Relaxed structures: InAlAsSb

One point defect at a time was put into InAlAsSb: Sb-on-As antisite; Al-on-In antisite. The perfect cell has 28 atoms. Its lattice was held, and the atoms relaxed.

A neutral Sb-on-As antisite in InAlAsSb (R3m), 28-atom cell, relaxed in PBE (VASP):
{"group": "R3", "cell": {"a": 11.628, "c": 21.412}, "sites": [["Al", "3a", 0, 0, 0.7113], ["Al", "9b", 0.0476, 0.8102, 0.3866], ["Al", "9b", 0.1437, 0.4284, 0.7186], ["As", "9b", 0.0447, 0.8098, 0.5021], ["As", "9b", 0.1437, 0.4312, 0.8341], ["In", "3a", 0, 0, 0.2099], ["In", "9b", 0.0504, 0.8007, 0.8785], ["In", "9b", 0.1401, 0.4281, 0.2094], ["Sb", "3a", 0, 0, 0.3438], ["Sb", "3a", 0, 0, 0.8349], ["Sb", "9b", 0.0487, 0.8087, 0.0115], ["Sb", "9b", 0.1409, 0.4257, 0.3425]]}

A neutral Al-on-In antisite in InAlAsSb (R3m), 28-atom cell, relaxed in PBE (VASP):
{"group": "R3", "cell": {"a": 11.628, "c": 21.412}, "sites": [["Al", "3a", 0, 0, 0.4339], ["Al", "3a", 0, 0, 0.9225], ["Al", "9b", 0.0476, 0.8119, 0.0988], ["Al", "9b", 0.1447, 0.4315, 0.4346], ["As", "3a", 0, 0, 0.5496], ["As", "9b", 0.0497, 0.8122, 0.2151], ["As", "9b", 0.1527, 0.4416, 0.551], ["In", "9b", 0.0496, 0.8082, 0.5901], ["In", "9b", 0.1427, 0.4254, 0.9248], ["Sb", "3a", 0, 0, 0.0509], ["Sb", "9b", 0.0473, 0.8087, 0.7242], ["Sb", "9b", 0.1411, 0.4283, 0.0591]]}
